Relaxed structures: MnPd3Ag4

In MnPd3Ag4, the spins of the Mn atoms were started parallel, alternating in sign from one plane of Mn to the next, or absent. Indices refer to the conventional cell of the ordered crystal (Immm). On the tetragonal axes of the simpler crystal in which Mn and Pd aren't told apart, (001) is of the type {001} and (110) is of the type {110}. The atoms, the lattice and the sizes of the moments relaxed in each state.

MnPd3Ag4 (Immm), spins ferromagnetic, relaxed in r2SCAN (VASP):
{"group": "Immm", "cell": {"a": 3.92, "b": 4.089, "c": 16.055}, "sites": [["Ag", "4i", 0, 0, 0.2501], ["Ag", "4j", 0, 0.5, 0.1232], ["Mn", "2a", 0, 0, 0], ["Pd", "2c", 0, 0, 0.5], ["Pd", "4j", 0, 0.5, 0.3802]]}

MnPd3Ag4 (Immm), spins ferromagnetic, relaxed in PBEsol (VASP):
{"group": "Immm", "cell": {"a": 3.871, "b": 4.025, "c": 15.875}, "sites": [["Ag", "4i", 0, 0, 0.2502], ["Ag", "4j", 0, 0.5, 0.1228], ["Mn", "2a", 0, 0, 0], ["Pd", "2c", 0, 0, 0.5], ["Pd", "4j", 0, 0.5, 0.3803]]}

MnPd3Ag4 (Immm), spins alternating (001) planes, relaxed in r2SCAN (VASP):
{"group": "Immm", "cell": {"a": 3.919, "b": 4.083, "c": 16.07}, "sites": [["Ag", "4i", 0, 0, 0.2502], ["Ag", "4j", 0, 0.5, 0.1231], ["Mn", "2a", 0, 0, 0], ["Pd", "2c", 0, 0, 0.5], ["Pd", "4j", 0, 0.5, 0.3803]]}

MnPd3Ag4 (Immm), spins alternating (001) planes, relaxed in PBEsol (VASP):
{"group": "Immm", "cell": {"a": 3.883, "b": 4.017, "c": 15.84}, "sites": [["Ag", "4i", 0, 0, 0.2503], ["Ag", "4j", 0, 0.5, 0.1227], ["Mn", "2a", 0, 0, 0], ["Pd", "2c", 0, 0, 0.5], ["Pd", "4j", 0, 0.5, 0.3803]]}

MnPd3Ag4 (started in Immm), spins alternating (110) planes, relaxed in r2SCAN (VASP):
{"group": "C2/m", "cell": {"a": 5.654, "b": 16.118, "c": 3.911, "beta": 133.74}, "sites": [["Ag", "4g", 0, 0.2501, 0], ["Ag", "4h", 0, 0.3767, 0.5], ["Mn", "2a", 0, 0, 0], ["Pd", "2b", 0, 0.5, 0], ["Pd", "4h", 0, 0.1196, 0.5]]}

MnPd3Ag4 (started in Immm), spins alternating (110) planes, relaxed in PBEsol (VASP):
{"group": "C2/m", "cell": {"a": 5.581, "b": 15.902, "c": 3.861, "beta": 133.77}, "sites": [["Ag", "4g", 0, 0.2499, 0], ["Ag", "4h", 0, 0.377, 0.5], ["Mn", "2a", 0, 0, 0], ["Pd", "2b", 0, 0.5, 0], ["Pd", "4h", 0, 0.1193, 0.5]]}

MnPd3Ag4 (Immm), no spin, relaxed in r2SCAN (VASP):
{"group": "Immm", "cell": {"a": 3.767, "b": 4.066, "c": 16.294}, "sites": [["Ag", "4i", 0, 0, 0.2502], ["Ag", "4j", 0, 0.5, 0.1217], ["Mn", "2a", 0, 0, 0], ["Pd", "2c", 0, 0, 0.5], ["Pd", "4j", 0, 0.5, 0.3875]]}

MnPd3Ag4 (Immm), no spin, relaxed in PBEsol (VASP):
{"group": "Immm", "cell": {"a": 3.75, "b": 4.014, "c": 16.014}, "sites": [["Ag", "4i", 0, 0, 0.2502], ["Ag", "4j", 0, 0.5, 0.1214], ["Mn", "2a", 0, 0, 0], ["Pd", "2c", 0, 0, 0.5], ["Pd", "4j", 0, 0.5, 0.3863]]}
